Relaxed structures: GeSi2N4

Biaxial strain was applied to GeSi2N4 in the (001) plane. Positive strain is tensile. Indices refer to the conventional cell of the ordered crystal (Cc). On the cubic axes of the simpler crystal in which Si and Ge aren't told apart, (001) is of the type {110}. The atoms and the rest of the lattice relaxed, so that the only stress is the imposed one.

GeSi2N4 (Cc), -2% biaxial strain in the (001) plane, relaxed in PBEsol (GPAW):
{"group": "Cc", "cell": {"a": 6.43, "b": 9.172, "c": 5.715, "beta": 124.07}, "sites": [["Ge", "4a", 0.3144, 0.4351, 0.1332], ["N", "4a", 0.2199, 0.2219, 0.4974], ["N", "4a", 0.3065, 0.241, 0.0532], ["N", "4a", 0.4842, 0.4681, 0.5128], ["N", "4a", 0.4896, 0.003, 0.9345], ["Si", "4a", 0.2532, 0.1247, 0.2538], ["Si", "4a", 0.4322, 0.1878, 0.8651]]}

GeSi2N4 (Cc), -1% biaxial strain in the (001) plane, relaxed in PBEsol (GPAW):
{"group": "Cc", "cell": {"a": 6.496, "b": 9.266, "c": 5.71, "beta": 124.53}, "sites": [["Ge", "4a", 0.3136, 0.4343, 0.1297], ["N", "4a", 0.2188, 0.2215, 0.4975], ["N", "4a", 0.3092, 0.2404, 0.0558], ["N", "4a", 0.4827, 0.4675, 0.512], ["N", "4a", 0.4897, 0.0026, 0.9338], ["Si", "4a", 0.2524, 0.1245, 0.2539], ["Si", "4a", 0.4336, 0.187, 0.8673]]}

GeSi2N4 (Cc), +1% biaxial strain in the (001) plane, relaxed in PBEsol (GPAW):
{"group": "Cc", "cell": {"a": 6.627, "b": 9.453, "c": 5.702, "beta": 125.45}, "sites": [["Ge", "4a", 0.3121, 0.433, 0.1235], ["N", "4a", 0.2168, 0.2209, 0.4976], ["N", "4a", 0.3139, 0.2393, 0.0607], ["N", "4a", 0.4802, 0.4666, 0.511], ["N", "4a", 0.4897, 0.0021, 0.9318], ["Si", "4a", 0.2511, 0.1242, 0.2541], ["Si", "4a", 0.4362, 0.1858, 0.8713]]}

GeSi2N4 (Cc), +2% biaxial strain in the (001) plane, relaxed in PBEsol (GPAW):
{"group": "Cc", "cell": {"a": 6.693, "b": 9.546, "c": 5.698, "beta": 125.9}, "sites": [["Ge", "4a", 0.3113, 0.4326, 0.1207], ["N", "4a", 0.2157, 0.2206, 0.4976], ["N", "4a", 0.3163, 0.2389, 0.0632], ["N", "4a", 0.4791, 0.4662, 0.5107], ["N", "4a", 0.4897, 0.002, 0.9305], ["Si", "4a", 0.2507, 0.124, 0.2541], ["Si", "4a", 0.4372, 0.1854, 0.8731]]}

GeSi2N4 (Cc), +2% biaxial strain in the (001) plane, other dimensions held, relaxed in PBEsol (GPAW):
{"group": "Cc", "cell": {"a": 6.693, "b": 9.546, "c": 5.742, "beta": 125.5}, "sites": [["Ge", "4a", 0.188, 0.4332, 0.8768], ["N", "4a", 0.0104, 0.0021, 0.0708], ["N", "4a", 0.021, 0.4654, 0.489], ["N", "4a", 0.1836, 0.2394, 0.9368], ["N", "4a", 0.2843, 0.2197, 0.5023], ["Si", "4a", 0.0637, 0.1858, 0.1282], ["Si", "4a", 0.249, 0.1241, 0.7462]]}
